Relaxed structures: Au2Bi

Hydrostatic pressure was applied to Au2Bi. The atoms and the lattice relaxed at each pressure.

Au2Bi (P63/mmc), unstable to distortion according to a learned potential, relaxed in PBE+D3 (VASP):
{"group": "P6_3/mmc", "cell": {"a": 5.118, "c": 5.768}, "sites": [["Au", "2a", 0, 0, 0], ["Au", "2d", "1/3", "2/3", 0.75], ["Bi", "2c", "1/3", "2/3", 0.25]]}

Au2Bi (P63/mmc), at 0.5 GPa, relaxed in PBEsol (GPAW):
{"group": "P6_3/mmc", "cell": {"a": 5.056, "c": 5.752}, "sites": [["Au", "2a", 0, 0, 0], ["Au", "2d", "1/3", "2/3", 0.75], ["Bi", "2c", "1/3", "2/3", 0.25]]}

Au2Bi (P63/mmc), at 0.5 GPa, relaxed in PBE+D3 (VASP):
{"group": "P6_3/mmc", "cell": {"a": 5.107, "c": 5.761}, "sites": [["Au", "2a", 0, 0, 0], ["Au", "2d", "1/3", "2/3", 0.75], ["Bi", "2c", "1/3", "2/3", 0.25]]}

Au2Bi (P63/mmc), at 0.5 GPa, relaxed in r2SCAN (VASP):
{"group": "P6_3/mmc", "cell": {"a": 5.128, "c": 5.75}, "sites": [["Au", "2a", 0, 0, 0], ["Au", "2d", "1/3", "2/3", 0.75], ["Bi", "2c", "1/3", "2/3", 0.25]]}

Au2Bi (P63/mmc), at 1 GPa, relaxed in PBEsol (GPAW):
{"group": "P6_3/mmc", "cell": {"a": 5.047, "c": 5.745}, "sites": [["Au", "2a", 0, 0, 0], ["Au", "2d", "1/3", "2/3", 0.75], ["Bi", "2c", "1/3", "2/3", 0.25]]}

Au2Bi (P63/mmc), at 1 GPa, relaxed in PBE+D3 (VASP):
{"group": "P6_3/mmc", "cell": {"a": 5.097, "c": 5.754}, "sites": [["Au", "2a", 0, 0, 0], ["Au", "2d", "1/3", "2/3", 0.75], ["Bi", "2c", "1/3", "2/3", 0.25]]}

Au2Bi (P63/mmc), at 1 GPa, relaxed in r2SCAN (VASP):
{"group": "P6_3/mmc", "cell": {"a": 5.117, "c": 5.745}, "sites": [["Au", "2a", 0, 0, 0], ["Au", "2d", "1/3", "2/3", 0.75], ["Bi", "2c", "1/3", "2/3", 0.25]]}

Au2Bi (P63/mmc), at 1.5 GPa, relaxed in PBEsol (GPAW):
{"group": "P6_3/mmc", "cell": {"a": 5.039, "c": 5.739}, "sites": [["Au", "2a", 0, 0, 0], ["Au", "2d", "1/3", "2/3", 0.75], ["Bi", "2c", "1/3", "2/3", 0.25]]}

Au2Bi (P63/mmc), at 1.5 GPa, relaxed in PBE+D3 (VASP):
{"group": "P6_3/mmc", "cell": {"a": 5.087, "c": 5.747}, "sites": [["Au", "2a", 0, 0, 0], ["Au", "2d", "1/3", "2/3", 0.75], ["Bi", "2c", "1/3", "2/3", 0.25]]}

Au2Bi (P63/mmc), at 1.5 GPa, relaxed in r2SCAN (VASP):
{"group": "P6_3/mmc", "cell": {"a": 5.108, "c": 5.739}, "sites": [["Au", "2a", 0, 0, 0], ["Au", "2d", "1/3", "2/3", 0.75], ["Bi", "2c", "1/3", "2/3", 0.25]]}
